Tetragonal Sc5Rh4Cu from first principles

This crystal was modelled from Sc5Co4Cu (P4/mmm) by replacing Co by Rh.

The geometry is from PBEsol (GPAW, 650 eV cutoff) under symmetry constraints. Single-point runs followed with the hybrid HSE06 (VASP). Values from the machine-learned potential SevenNet-0 follow a separate relaxation.

Computing times, on virtual CPUs of a shared Intel Xeon server
Method | k-points | One run
PBEsol (GPAW) | 11×11×2 | 4.5 min on 8 CPUs
r2SCAN (VASP) | 11×11×2 | not given
HSE06 (VASP) | 10×10×2 | not given
SevenNet-0 | n/a | under 1 s on 1 CPU
One run is the wall time to compute the 10-atom cell from scratch, at fixed geometry with those k-points, plus any analysis of its bands, orbitals and charges, which differs between methods. HSE06 (VASP) takes its exact exchange from every second k-point along each axis.

HSE06 tends to make a metal's bands too wide and its moments too large, so a GGA is often nearer to measurement. The density of states is a broadened average over interpolated bands, and can be 20% or more from the value at the Fermi level itself.

The crystal is tetragonal (P4/mmm). Its primitive cell in POSCAR format:
Sc5Rh4Cu
1.0
3.1755 0 0
0 3.1755 0
0 0 16.2058
Sc Rh Cu
5 4 1
Direct
0 0 0
0 0 0.1988
0 0 0.8012
0 0 0.3982
0 0 0.6018
0.5 0.5 0.0994
0.5 0.5 0.9006
0.5 0.5 0.2989
0.5 0.5 0.7011
0.5 0.5 0.5

Formation energy (eV/atom): PBEsol gives −0.868, SevenNet-0 gives −0.908
Volume per atom (Å³): PBEsol gives 16.34, SevenNet-0 gives 17.05
Bulk modulus (GPa): SevenNet-0 gives 138
Density of states at E_F (states/eV per atom): PBEsol gives 0.44, HSE06 gives 0.21

It has no band gap in PBEsol, and the states at the Fermi level are mainly Sc d and Rh d. It has none in HSE06 either.

At 0 K, SevenNet-0 finds no imaginary vibration in a supercell of 40 atoms.